Monoclinic Cs4ZnCdSb2H2 from first principles

Cs4ZnCdSb2H2 was built from Cs2CdAsH (P21/m) by replacing As by Sb, then replacing 50% of the Cd by Zn in an ordered pattern.

Method
GPAW relaxed the cell in PBEsol, with GPAW's PBE PAW data sets, plane waves to 550 eV, Gaussian smearing of 0.02 eV. That geometry also served for the hybrid HSE06 (VASP).

Computing times, on virtual CPUs of a shared Intel Xeon server
Method | k-points | One run
PBEsol (GPAW) | 4×5×3 | 4.3 min on 2 CPUs
r2SCAN (VASP) | 4×5×3 | not given
HSE06 (VASP) | 2×3×2 | not given
One run is the wall time to compute the 10-atom cell from scratch, at fixed geometry with those k-points, plus any analysis of its bands, orbitals and charges, which differs between methods.

Spin-orbit coupling is left out of the properties listed below, though the crystal holds Sb.

Properties
Property | PBEsol | HSE06
Band gap (eV) | 1.29 | 1.96
Formation energy (eV/atom) | −0.331 | n/a
Volume per atom (Å³) | 35.64 | n/a
Bulk modulus (GPa) | 14 | n/a

In PBEsol the gap is nearly direct; the valence edge is mainly Sb p. The machine-learned potential PET-OMat-S disagrees on the volume per atom, giving 38.88 Å³. mBEEF in the program VASP has no result, as its relaxation didn't settle in 14 steps. The hybrid DD-RSH-CAM in the program VASP has no result, as it needs a permittivity, and no sound one was reached.

Stability
At 0 K, PBEsol finds no imaginary vibration at the zone centre. Its PBEsol energy of mixing from Cs2CdSbH and Cs2ZnSbH in the P21/m structure is +4 meV/atom.

Structure
data_Cs4ZnCdSb2H2
_symmetry_space_group_name_H-M 'Pm'
_symmetry_Int_Tables_number 6
_cell_length_a 7.756
_cell_length_b 4.607
_cell_length_c 10.565
_cell_angle_alpha 90
_cell_angle_beta 109.25
_cell_angle_gamma 90
loop_
_atom_site_label
_atom_site_fract_x
_atom_site_fract_y
_atom_site_fract_z
H1 0.7759 0.5 0.8191
H2 0.2005 0 0.1714
Sb1 0.6535 0.5 0.2883
Sb2 0.369 0 0.7181
Zn1 0.5458 0.5 0.76
Cd1 0.4519 0 0.2405
Cs1 0.1945 0.5 0.4074
Cs2 0.8079 0 0.6012
Cs3 0.214 0.5 0.9509
Cs4 0.787 0 0.043